Relaxed structures: ZnCl2

A uniaxial stress strained ZnCl2 along [010]. Positive strain is tensile. The atoms and the rest of the lattice relaxed, so that the only stress is the imposed one.

ZnCl2 (Pna21), -0.8% uniaxial strain along [010], relaxed in PBEsol (VASP):
{"group": "Pna2_1", "cell": {"a": 6.397, "b": 7.75, "c": 6.107}, "sites": [["Cl", "4a", 0.0689, 0.121, 0.0028], ["Cl", "4a", 0.0881, 0.6343, 0.9954], ["Zn", "4a", 0.0767, 0.1252, 0.3747]]}

ZnCl2 (Pna21), -1.6% uniaxial strain along [010], relaxed in PBEsol (VASP):
{"group": "Pna2_1", "cell": {"a": 6.412, "b": 7.688, "c": 6.112}, "sites": [["Cl", "4a", 0.0698, 0.1223, 0.0028], ["Cl", "4a", 0.0893, 0.6332, 0.9958], ["Zn", "4a", 0.0767, 0.1253, 0.3743]]}

ZnCl2 (Pna21), -2.4% uniaxial strain along [010], relaxed in PBEsol (VASP):
{"group": "Pna2_1", "cell": {"a": 6.427, "b": 7.625, "c": 6.118}, "sites": [["Cl", "4a", 0.0709, 0.1236, 0.0029], ["Cl", "4a", 0.0904, 0.6321, 0.9961], ["Zn", "4a", 0.0766, 0.1253, 0.3739]]}

ZnCl2 (Pna21), -2.4% uniaxial strain along [010], other dimensions held, relaxed in PBEsol (VASP):
{"group": "Pna2_1", "cell": {"a": 6.381, "b": 7.625, "c": 6.102}, "sites": [["Cl", "4a", 0.0717, 0.1237, 0.0022], ["Cl", "4a", 0.0869, 0.631, 0.9966], ["Zn", "4a", 0.0779, 0.125, 0.3741]]}
